Relaxed structures: GaAl3PSb3

In GaAl3PSb3, every Ga atom was replaced by B or In. Each began in the structure of GaAl3PSb3, and the atoms and the lattice relaxed within its symmetry.

GaAl3PSb3 (R3m), relaxed in r2SCAN (VASP):
{"group": "R3m", "cell": {"a": 4.253, "c": 41.669}, "sites": [["Al", "3a", 0, 0, 0.2555], ["Al", "3a", 0, 0, 0.5019], ["Al", "3a", 0, 0, 0.7482], ["Ga", "3a", 0, 0, 0.9951], ["P", "3a", 0, 0, 0.3123], ["Sb", "3a", 0, 0, 0.0589], ["Sb", "3a", 0, 0, 0.5658], ["Sb", "3a", 0, 0, 0.8123]]}

GaAl3PSb3 (R3m), relaxed in PBEsol (VASP):
{"group": "R3m", "cell": {"a": 4.24, "c": 41.603}, "sites": [["Al", "3a", 0, 0, 0.2518], ["Al", "3a", 0, 0, 0.498], ["Al", "3a", 0, 0, 0.7442], ["Ga", "3a", 0, 0, 0.0051], ["P", "3a", 0, 0, 0.6874], ["Sb", "3a", 0, 0, 0.1878], ["Sb", "3a", 0, 0, 0.4342], ["Sb", "3a", 0, 0, 0.9414]]}

GaAl3PSb3 (R3m), relaxed in LDA (SIESTA):
{"group": "R3m", "cell": {"a": 4.213, "c": 41.311}, "sites": [["Al", "3a", 0, 0, 0.2518], ["Al", "3a", 0, 0, 0.4981], ["Al", "3a", 0, 0, 0.7445], ["Ga", "3a", 0, 0, 0.005], ["P", "3a", 0, 0, 0.6876], ["Sb", "3a", 0, 0, 0.1878], ["Sb", "3a", 0, 0, 0.4342], ["Sb", "3a", 0, 0, 0.9412]]}

BAl3PSb3 (R3m), unstable to distortion according to a learned potential, relaxed in PBEsol (VASP):
{"group": "R3m", "cell": {"a": 4.104, "c": 40.793}, "sites": [["Al", "3a", 0, 0, 0.2553], ["Al", "3a", 0, 0, 0.4977], ["Al", "3a", 0, 0, 0.74], ["B", "3a", 0, 0, 0.0033], ["P", "3a", 0, 0, 0.6825], ["Sb", "3a", 0, 0, 0.1904], ["Sb", "3a", 0, 0, 0.4331], ["Sb", "3a", 0, 0, 0.9477]]}

BAl3PSb3 (R3m), unstable to distortion according to a learned potential, relaxed in LDA (SIESTA):
{"group": "R3m", "cell": {"a": 4.078, "c": 40.495}, "sites": [["Al", "3a", 0, 0, 0.2552], ["Al", "3a", 0, 0, 0.4977], ["Al", "3a", 0, 0, 0.7404], ["B", "3a", 0, 0, 0.0032], ["P", "3a", 0, 0, 0.6826], ["Sb", "3a", 0, 0, 0.1903], ["Sb", "3a", 0, 0, 0.4331], ["Sb", "3a", 0, 0, 0.9475]]}

InAl3PSb3 (R3m), relaxed in PBEsol (VASP):
{"group": "R3m", "cell": {"a": 4.313, "c": 42.125}, "sites": [["Al", "3a", 0, 0, 0.2536], ["Al", "3a", 0, 0, 0.5018], ["Al", "3a", 0, 0, 0.75], ["In", "3a", 0, 0, 0.9948], ["P", "3a", 0, 0, 0.3096], ["Sb", "3a", 0, 0, 0.0618], ["Sb", "3a", 0, 0, 0.5651], ["Sb", "3a", 0, 0, 0.8134]]}

InAl3PSb3 (R3m), relaxed in LDA (SIESTA):
{"group": "R3m", "cell": {"a": 4.282, "c": 41.825}, "sites": [["Al", "3a", 0, 0, 0.25], ["Al", "3a", 0, 0, 0.4982], ["Al", "3a", 0, 0, 0.7467], ["In", "3a", 0, 0, 0.005], ["P", "3a", 0, 0, 0.6905], ["Sb", "3a", 0, 0, 0.1866], ["Sb", "3a", 0, 0, 0.435], ["Sb", "3a", 0, 0, 0.9381]]}

InAl3PSb3 (R3m), held on the lattice of GaAl3PSb3, relaxed in r2SCAN (VASP):
{"group": "R3m", "cell": {"a": 4.253, "c": 41.669}, "sites": [["Al", "3a", 0, 0, 0.2499], ["Al", "3a", 0, 0, 0.4982], ["Al", "3a", 0, 0, 0.7465], ["In", "3a", 0, 0, 0.0051], ["P", "3a", 0, 0, 0.6905], ["Sb", "3a", 0, 0, 0.1867], ["Sb", "3a", 0, 0, 0.4351], ["Sb", "3a", 0, 0, 0.9382]]}

InAl3PSb3 (R3m), held on the lattice of GaAl3PSb3, relaxed in PBEsol (VASP):
{"group": "R3m", "cell": {"a": 4.24, "c": 41.603}, "sites": [["Al", "3a", 0, 0, 0.2537], ["Al", "3a", 0, 0, 0.5019], ["Al", "3a", 0, 0, 0.75], ["In", "3a", 0, 0, 0.9948], ["P", "3a", 0, 0, 0.3098], ["Sb", "3a", 0, 0, 0.0616], ["Sb", "3a", 0, 0, 0.565], ["Sb", "3a", 0, 0, 0.8132]]}

InAl3PSb3 (R3m), held on the lattice of GaAl3PSb3, relaxed in LDA (SIESTA):
{"group": "R3m", "cell": {"a": 4.213, "c": 41.311}, "sites": [["Al", "3a", 0, 0, 0.2534], ["Al", "3a", 0, 0, 0.5018], ["Al", "3a", 0, 0, 0.7501], ["In", "3a", 0, 0, 0.995], ["P", "3a", 0, 0, 0.3097], ["Sb", "3a", 0, 0, 0.0618], ["Sb", "3a", 0, 0, 0.5649], ["Sb", "3a", 0, 0, 0.8133]]}
